Monoclinic Cu2PbGeS2Se2 from first principles

Cu2PbGeS2Se2 was modelled from Cu2CdGeS2Se2 (C2) by replacing Cd by Pb.

HSE06: hybrid DFT (VASP), gave the structure
r2SCAN: meta-GGA DFT (VASP), relaxed for itself
MACE-MPA-0: machine-learned potential, relaxed for itself

Computing times, on virtual CPUs of a shared Intel Xeon server
Method | k-points | One run
HSE06 (VASP) | 3×3×3 | not given
r2SCAN (VASP) | 6×6×6 | not given
mBJ (VASP) | 6×6×6 | not given
TASK (GPAW) | 6×6×6 | 6.4 min on 2 CPUs
HSE12 (VASP) | 3×3×3 | not given
MACE-MPA-0 | n/a | under 1 s on 1 CPU
One run is the wall time to compute the 8-atom cell from scratch, at fixed geometry with those k-points, plus any analysis of its bands, orbitals and charges, which differs between methods. Semilocal runs correct the energies, forces and stresses of HSE06 (VASP) for a coarse k-mesh, and a single run's time leaves them out.

Spin-orbit coupling is left out of the properties listed below, though the crystal holds Pb. The formation energy's elemental references include the S8 molecule. The HSE06 k-mesh is coarse, which can put its gap about 0.05 eV off.

The crystal is monoclinic (C2). Its primitive cell in fractional coordinates:
a, b, c = 6.397, 6.397, 6.227 Å; α, β, γ = 117.79°, 117.79°, 58.18°
S 0.9295 0.3572 0.4355
S 0.6428 0.0705 0.5645
Cu 0.2545 0.246 0.2753
Cu 0.754 0.7455 0.7247
Ge 0.9848 0.0152 0.5
Se 0.3512 0.9531 0.8571
Se 0.0469 0.6488 0.1429
Pb 0.5087 0.4913 0

Cu has 2 S at 2.33 to 2.35 and 2 Se at 2.53 to 2.54 Å; Ge has 2 S at 2.22 and 2 Se at 2.36 Å; Pb has 2 S at 2.87 and 2 Se at 3.00 Å.

Band gap (eV): HSE06 gives 1.71, r2SCAN gives 1.06
Formation energy (eV/atom): HSE06 gives −0.398, r2SCAN gives −0.379, MACE-MPA-0 gives −0.305
Volume per atom (Å³): HSE06 gives 22.89, r2SCAN gives 22.65, MACE-MPA-0 gives 22.75
Bulk modulus (GPa): MACE-MPA-0 gives 44
Harmonic-mean electron mass (m_e): r2SCAN gives 1.122

In HSE06 the gap is indirect. Local-orbital LDA in the program GPAW disagrees on the harmonic-mean electron mass, giving 0.713 m_e. TASK in the program GPAW disagrees on the harmonic-mean electron mass, giving 1.479 m_e.

At 0 K, MACE-MPA-0 finds a vibration that is very soft or unstable.